Relaxed structures: Ti2SiGe

One point defect at a time was put into Ti2SiGe: Si vacancy; Ti vacancy; Ge vacancy. The perfect cell has 24 atoms. Its lattice was held, and the atoms relaxed.

A neutral Si vacancy in Ti2SiGe (P2/m), 24-atom cell, relaxed in PBE:
{"group": "C2/m", "cell": {"a": 13.78, "b": 7.581, "c": 8.624, "beta": 124.74}, "sites": [["Ge", "4i", 0.2474, 0, 0.6648], ["Ge", "4i", 0.2494, 0.5, 0.9982], ["Ge", "4i", 0.2497, 0, 0.334], ["Si", "2d", 0, 0.5, 0.5], ["Si", "4i", 0.0019, 0.5, 0.8305], ["Si", "4i", 0.003, 0, 0.8352], ["Ti", "8j", 0.1214, 0.2465, 0.4087], ["Ti", "8j", 0.1217, 0.251, 0.0778], ["Ti", "8j", 0.1227, 0.2474, 0.7445]]}

A neutral Ti vacancy in Ti2SiGe (P2/m), 24-atom cell, relaxed in PBE:
23
Lattice="0 7.581 0 3.9271 -3.7905 -5.6612 -4.6967 3.7905 -5.6625" pbc="T T T"
Ti -0.871 7.581 -11.176
Si 0.221 1.91 -9.77
Si 0.221 5.671 -9.77
Ti 1.441 0 -8.47
Ti -1.513 3.791 -8.383
Ti 1.361 3.791 -8.373
Ti -1.46 7.581 -8.423
Ge 2.574 -1.894 -6.93
Ge -0.31 1.893 -6.927
Ge 2.574 1.894 -6.93
Ge -3.129 5.641 -6.891
Ge -0.31 5.688 -6.927
Ge -3.129 9.521 -6.891
Ti 0.896 0 -5.473
Ti 3.804 0 -5.512
Ti -1.962 7.581 -5.49
Ti 0.833 3.791 -5.446
Si 2.022 -1.904 -4.092
Si -0.839 1.91 -4.106
Si 2.022 1.904 -4.092
Si -0.839 5.671 -4.106
Ti 0.334 0 -2.702
Ti 0.348 3.791 -2.723

A neutral Ge vacancy in Ti2SiGe (P2/m), 24-atom cell, relaxed in PBE:
{"group": "C2/m", "cell": {"a": 13.78, "b": 7.581, "c": 8.624, "beta": 124.74}, "sites": [["Ge", "2c", 0, 0, 0.5], ["Ge", "4i", 0.0018, 0, 0.1648], ["Ge", "4i", 0.0108, 0.5, 0.821], ["Si", "4i", 0.2466, 0.5, 0.3392], ["Si", "4i", 0.2467, 0.5, 0.674], ["Si", "4i", 0.247, 0, 0.0061], ["Ti", "8j", 0.1263, 0.258, 0.0896], ["Ti", "8j", 0.1283, 0.2545, 0.4229], ["Ti", "8j", 0.1313, 0.2467, 0.758]]}
